Relaxed structures: MgLaCu2

Films of MgLaCu2 with (10-10) faces were cut to different thicknesses. Each has the bulk's composition, and bare surfaces. The in-plane lattice was held at the bulk's, and all atoms relaxed.

MgLaCu2 (P63/mmc), relaxed in r2SCAN:
{"group": "P6_3/mmc", "cell": {"a": 4.538, "c": 9.385}, "sites": [["Cu", "4f", "1/3", "2/3", 0.558], ["La", "2c", "1/3", "2/3", 0.25], ["Mg", "2a", 0, 0, 0]]}

The (10-10) surface of MgLaCu2 (P63/mmc), 4.0 Å film, relaxed in r2SCAN:
8
Lattice="4.5382 0 0 0 9.3839 0 0 0 15.6402" pbc="T T F"
La 0 2.346 6.312
Cu 0 5.771 6.938
Cu 0 8.305 6.938
Mg 2.269 0 7.82
Mg 2.269 4.692 7.82
Cu 0 1.079 8.702
Cu 0 3.613 8.702
La 0 7.038 9.328

The (10-10) surface of MgLaCu2 (P63/mmc), 4.0 Å film, relaxed in PBEsol:
8
Lattice="4.5714 0 0 0 8.8225 0 0 0 15.6402" pbc="T T F"
La 0 2.206 6.261
Cu 0 5.384 6.976
Cu 0 7.849 6.976
Mg 2.286 0 7.82
Mg 2.286 4.411 7.82
Cu 0 0.973 8.664
Cu 0 3.438 8.664
La 0 6.617 9.379

The (10-10) surface of MgLaCu2 (P63/mmc), 7.9 Å film, relaxed in r2SCAN:
16
Lattice="4.5382 0 0 0 9.3839 0 0 0 19.6004" pbc="T T F"
La 0 2.346 6.774
Cu 0 5.831 6.965
Cu 0 8.245 6.965
Mg 2.269 4.978 7.762
Mg 2.269 9.097 7.762
Cu 0 0.509 9.001
Cu 0 4.183 9.001
La 0 7.038 9.621
La 2.269 2.346 9.98
Cu 2.269 5.201 10.6
Cu 2.269 8.875 10.6
Mg 0 0.287 11.839
Mg 0 4.405 11.839
Cu 2.269 1.139 12.636
Cu 2.269 3.553 12.636
La 2.269 7.038 12.826

The (10-10) surface of MgLaCu2 (P63/mmc), 7.9 Å film, relaxed in PBEsol:
16
Lattice="4.5714 0 0 0 8.8225 0 0 0 19.6004" pbc="T T F"
La 0 2.206 6.672
Cu 0 5.41 6.917
Cu 0 7.824 6.917
Mg 2.286 4.697 7.758
Mg 2.286 8.537 7.758
Cu 0 0.607 8.995
Cu 0 3.805 8.995
La 0 6.617 9.537
La 2.286 2.206 10.063
Cu 2.286 5.018 10.606
Cu 2.286 8.216 10.606
Mg 0 0.286 11.842
Mg 0 4.126 11.842
Cu 2.286 0.999 12.684
Cu 2.286 3.412 12.684
La 2.286 6.617 12.929

The (10-10) surface of MgLaCu2 (P63/mmc), 11.9 Å film, relaxed in r2SCAN:
24
Lattice="4.5382 0 0 0 9.3839 0 0 0 23.5607" pbc="T T F"
La 0 2.346 6.76
Cu 0 5.783 6.857
Cu 0 8.293 6.857
Mg 2.269 4.877 7.78
Mg 2.269 9.199 7.78
Cu 0 0.577 9.08
Cu 0 4.115 9.08
La 0 7.038 9.393
La 2.269 2.346 10.313
Cu 2.269 5.248 10.543
Cu 2.269 8.827 10.543
Mg 0 0 11.78
Mg 0 4.692 11.78
Cu 2.269 0.557 13.018
Cu 2.269 4.135 13.018
La 2.269 7.038 13.248
La 0 2.346 14.168
Cu 0 5.269 14.481
Cu 0 8.807 14.481
Mg 2.269 0.185 15.781
Mg 2.269 4.507 15.781
Cu 0 1.091 16.703
Cu 0 3.601 16.703
La 0 7.038 16.8

The (10-10) surface of MgLaCu2 (P63/mmc), 11.9 Å film, relaxed in PBEsol:
24
Lattice="4.5714 0 0 0 8.8225 0 0 0 23.5607" pbc="T T F"
La 0 2.206 6.561
Cu 0 5.359 6.821
Cu 0 7.875 6.821
Mg 2.286 4.544 7.775
Mg 2.286 8.69 7.775
Cu 0 0.744 9.025
Cu 0 3.668 9.025
La 0 6.617 9.32
La 2.286 2.206 10.347
Cu 2.286 5.077 10.56
Cu 2.286 8.157 10.56
Mg 0 0 11.78
Mg 0 4.411 11.78
Cu 2.286 0.666 13.001
Cu 2.286 3.746 13.001
La 2.286 6.617 13.213
La 0 2.206 14.24
Cu 0 5.155 14.536
Cu 0 8.079 14.536
Mg 2.286 0.133 15.786
Mg 2.286 4.278 15.786
Cu 0 0.948 16.74
Cu 0 3.463 16.74
La 0 6.617 17
